Relaxed structures: HfN

One point defect at a time was put into HfN: N vacancy; Hf vacancy; O interstitial. The perfect cell has 36 atoms. Its lattice was held, and the atoms relaxed.

A neutral O interstitial in HfN (P63/mmc), 36-atom cell, relaxed in PBEsol (VASP):
{"group": "R3m", "cell": {"a": 9.359, "c": 16.138}, "sites": [["Hf", "3a", 0, 0, 0.3062], ["Hf", "3a", 0, 0, 0.6391], ["Hf", "3a", 0, 0, 0.9756], ["Hf", "9b", 0.2173, 0.4347, 0.8059], ["Hf", "9b", 0.2208, 0.1104, 0.4727], ["Hf", "9b", 0.2222, 0.1111, 0.8063], ["Hf", "18c", 0.0018, 0.3334, 0.3044], ["N", "9b", 0.0802, 0.5401, 0.7172], ["N", "9b", 0.1084, 0.2168, 0.8905], ["N", "9b", 0.1108, 0.2216, 0.5559], ["N", "9b", 0.1108, 0.5554, 0.8887], ["N", "9b", 0.1109, 0.5554, 0.0554], ["N", "9b", 0.1109, 0.2218, 0.7222], ["O", "3a", 0, 0, 0.1056]]}
